Relaxed structures: CuSiO3

The amount of P in CuSiO3 was varied, by putting it in place of one Si atom in cells of 40 and 20 atoms. In each cell the atoms and the lattice relaxed.

P substituting for Si in CuSiO3 (Pmma), 12.5% P, spin-polarized, not the ground state, relaxed in r2SCAN+D3(BJ) (VASP):
{"group": "Amm2", "cell": {"a": 8.692, "b": 11.316, "c": 9.19}, "sites": [["Cu", "8f", 0.2525, 0.1266, 0.8735], ["Cu", "8f", 0.2543, 0.1243, 0.3791], ["O", "4c", 0.1457, 0, 0.9847], ["O", "4c", 0.1547, 0, 0.4862], ["O", "4c", 0.3454, 0, 0.2662], ["O", "4c", 0.3459, 0, 0.7686], ["O", "4d", 0, 0.1166, 0.1698], ["O", "4d", 0, 0.1266, 0.6781], ["O", "4e", 0.5, 0.1242, 0.0713], ["O", "4e", 0.5, 0.125, 0.5745], ["O", "8f", 0.155, 0.2493, 0.9845], ["O", "8f", 0.3458, 0.2474, 0.2655], ["P", "2a", 0, 0, 0.0754], ["Si", "2a", 0, 0, 0.5832], ["Si", "2b", 0.5, 0, 0.1683], ["Si", "2b", 0.5, 0, 0.6704], ["Si", "4d", 0, 0.2493, 0.5789], ["Si", "4e", 0.5, 0.2488, 0.1679]]}

P substituting for Si in CuSiO3 (Pmma), 12.5% P, spin-polarized, not the ground state, relaxed in rev-vdW-DF2 (VASP):
{"group": "Amm2", "cell": {"a": 8.721, "b": 11.425, "c": 9.406}, "sites": [["Cu", "8f", 0.2526, 0.1268, 0.8732], ["Cu", "8f", 0.2538, 0.1241, 0.3788], ["O", "4c", 0.1471, 0, 0.9834], ["O", "4c", 0.1564, 0, 0.4857], ["O", "4c", 0.3438, 0, 0.2669], ["O", "4c", 0.3444, 0, 0.77], ["O", "4d", 0, 0.1167, 0.1658], ["O", "4d", 0, 0.1266, 0.6736], ["O", "4e", 0.5, 0.1242, 0.0759], ["O", "4e", 0.5, 0.125, 0.5794], ["O", "8f", 0.1566, 0.2492, 0.9837], ["O", "8f", 0.3441, 0.2473, 0.2662], ["P", "2a", 0, 0, 0.0726], ["Si", "2a", 0, 0, 0.5806], ["Si", "2b", 0.5, 0, 0.1711], ["Si", "2b", 0.5, 0, 0.6734], ["Si", "4d", 0, 0.2493, 0.576], ["Si", "4e", 0.5, 0.2487, 0.1706]]}

P substituting for Si in CuSiO3 (Pmma), 25% P, spin-polarized, not the ground state, relaxed in r2SCAN+D3(BJ) (VASP):
{"group": "Amm2", "cell": {"a": 8.855, "b": 5.654, "c": 9.08}, "sites": [["Cu", "8f", 0.258, 0.245, 0.2534], ["O", "4c", 0.1428, 0, 0.8594], ["O", "4c", 0.1541, 0, 0.3626], ["O", "4c", 0.3471, 0, 0.1361], ["O", "4c", 0.3489, 0, 0.6466], ["O", "4d", 0, 0.235, 0.0475], ["O", "4e", 0.5, 0.2471, 0.4459], ["P", "2a", 0, 0, 0.9512], ["Si", "2a", 0, 0, 0.4521], ["Si", "2b", 0.5, 0, 0.0407], ["Si", "2b", 0.5, 0, 0.5463]]}

P substituting for Si in CuSiO3 (Pmma), 25% P, spin-polarized, not the ground state, relaxed in rev-vdW-DF2 (VASP):
{"group": "Amm2", "cell": {"a": 8.868, "b": 5.71, "c": 9.327}, "sites": [["Cu", "8f", 0.2575, 0.2458, 0.2526], ["O", "4c", 0.1445, 0, 0.8586], ["O", "4c", 0.1558, 0, 0.3612], ["O", "4c", 0.3455, 0, 0.1379], ["O", "4c", 0.3473, 0, 0.6474], ["O", "4d", 0, 0.2353, 0.0431], ["O", "4e", 0.5, 0.2475, 0.4513], ["P", "2a", 0, 0, 0.9486], ["Si", "2a", 0, 0, 0.4487], ["Si", "2b", 0.5, 0, 0.0442], ["Si", "2b", 0.5, 0, 0.5489]]}
